Crystal record: MoRu6Al5 (Immm)

The starting structure is a calculated one from the Alexandria database (agm006132476).

Method
r2SCAN: meta-GGA DFT (our DFT code), gave the structure
HSE06: hybrid DFT (our DFT code), at the r2SCAN geometry
PBEsol: plane-wave DFT (our DFT code), relaxed for itself
PET-OMAD-S: machine-learned potential, relaxed for itself

Computing times, on virtual CPUs of a shared AMD EPYC server
Method | k-points | One run
r2SCAN (our DFT code) | 8×8×8 | 1.9 min on 2 CPUs
r2SCAN (VASP) | 8×8×8 | not given
PBEsol (our DFT code) | 8×8×8 | 85 s on 1 CPU
r2SCAN+D3(BJ) (our DFT code) | 8×8×8 | 82 s on 1 CPU
HSE06 (our DFT code) | 8×8×8 | 2.4 min on 16 CPUs
HISS (our DFT code) | 8×8×8 | 2.7 min on 16 CPUs
PET-OMAD-S | n/a | under 1 s on 1 CPU
One run is the wall time to compute the 12-atom cell from scratch, at fixed geometry with those k-points, plus any analysis of its bands, orbitals and charges, which differs between methods.

HSE06 tends to make a metal's bands too wide and its moments too large, so a GGA is often nearer to measurement. The density of states is a broadened average over interpolated bands, and can be 20% or more from the value at the Fermi level itself.

Structure
The crystal is orthorhombic (Immm). Its primitive cell in POSCAR format:
MoRu6Al5
1.0
-4.2497 0 0
0 6.0041 0
2.1248 -3.002 -6.3586
Al Mo Ru
5 1 6
Direct
0 0.5 0
0.668 0.668 0.3359
0.332 0.332 0.6641
0.3343 0.8343 0.6685
0.6657 0.1657 0.3315
0 0 0
0.5 0.7471 0
0.5 0.2529 0
0.8334 0.0845 0.6668
0.1666 0.9155 0.3332
0.8334 0.5822 0.6668
0.1666 0.4178 0.3332

Properties
Property | r2SCAN | HSE06 | PBEsol | PET-OMAD-S
Formation energy (eV/atom) | −0.667 | n/a | −0.578 | −0.586
Volume per atom (Å³) | 13.52 | n/a | 13.40 | 13.37
Bulk modulus (GPa) | n/a | n/a | 236 | 217
Density of states within 0.4 eV of E_F (states/eV per atom) | 0.50 | 0.31 | 0.54 | n/a
Shear modulus (GPa) | n/a | n/a | 117 | 106
Debye temperature from elasticity (K) | n/a | n/a | 514 | 488
Highest phonon at Γ (cm⁻¹) | n/a | n/a | 357 | 345

It has no band gap in r2SCAN, and the states at the Fermi level are mainly Ru d. It has none in HSE06 or HISS either.

Stability
At 0 K, PBEsol finds no imaginary vibration at the zone centre.